Relaxed structures: BaAgZn2Ga

In BaAgZn2Ga, a fraction x of the Ga atoms was replaced by Pb. Every composition used one cell of 10 atoms with 2 of these sites, and the atoms and the lattice relaxed.

BaAgZn2Ga (C2), relaxed in r2SCAN (VASP) (doubtful: the k-mesh, or the interpolation on it, may be too coarse):
{"group": "C2", "cell": {"a": 6.631, "b": 10.153, "c": 4.687, "beta": 134.16}, "sites": [["Ag", "2b", 0, 0.7536, 0.5], ["Ba", "2a", 0, 0.9996, 0], ["Ga", "2a", 0, 0.3703, 0], ["Zn", "2a", 0, 0.6274, 0], ["Zn", "2b", 0, 0.253, 0.5]]}

BaAgZn2Ga (C2), relaxed in PBEsol (VASP) (doubtful: the k-mesh, or the interpolation on it, may be too coarse):
{"group": "C2", "cell": {"a": 6.535, "b": 10.03, "c": 4.641, "beta": 134.15}, "sites": [["Ag", "2b", 0, 0.7535, 0.5], ["Ba", "2a", 0, 0.9998, 0], ["Ga", "2a", 0, 0.3714, 0], ["Zn", "2a", 0, 0.6275, 0], ["Zn", "2b", 0, 0.2517, 0.5]]}

Ba2Ag2Zn4GaPb (C2), relaxed in PBEsol (VASP):
{"group": "C2", "cell": {"a": 6.642, "b": 10.424, "c": 6.676, "beta": 90.36}, "sites": [["Ag", "4c", 0.2155, 0.2525, 0.2778], ["Ba", "2a", 0, 0.9943, 0], ["Ba", "2b", 0, 0.5153, 0.5], ["Ga", "2b", 0, 0.0995, 0.5], ["Pb", "2a", 0, 0.642, 0], ["Zn", "2a", 0, 0.367, 0], ["Zn", "2b", 0, 0.86, 0.5], ["Zn", "4c", 0.2132, 0.2545, 0.721]]}

BaAgZn2Pb (Imm2), relaxed in r2SCAN (VASP):
{"group": "Imm2", "cell": {"a": 4.772, "b": 4.816, "c": 11.014}, "sites": [["Ag", "2b", 0, 0.5, 0.2429], ["Ba", "2a", 0, 0, 0.0003], ["Pb", "2a", 0, 0, 0.3825], ["Zn", "2a", 0, 0, 0.6394], ["Zn", "2b", 0, 0.5, 0.7388]]}

BaAgZn2Pb (started in Imm2), relaxed in PBEsol (VASP):
{"group": "C2", "cell": {"a": 6.712, "b": 10.821, "c": 4.735, "beta": 134.8}, "sites": [["Ag", "2b", 0, 0.2578, 0.5], ["Ba", "2a", 0, 0.0003, 0], ["Pb", "2a", 0, 0.6166, 0], ["Zn", "2a", 0, 0.3598, 0], ["Zn", "2b", 0, 0.7617, 0.5]]}
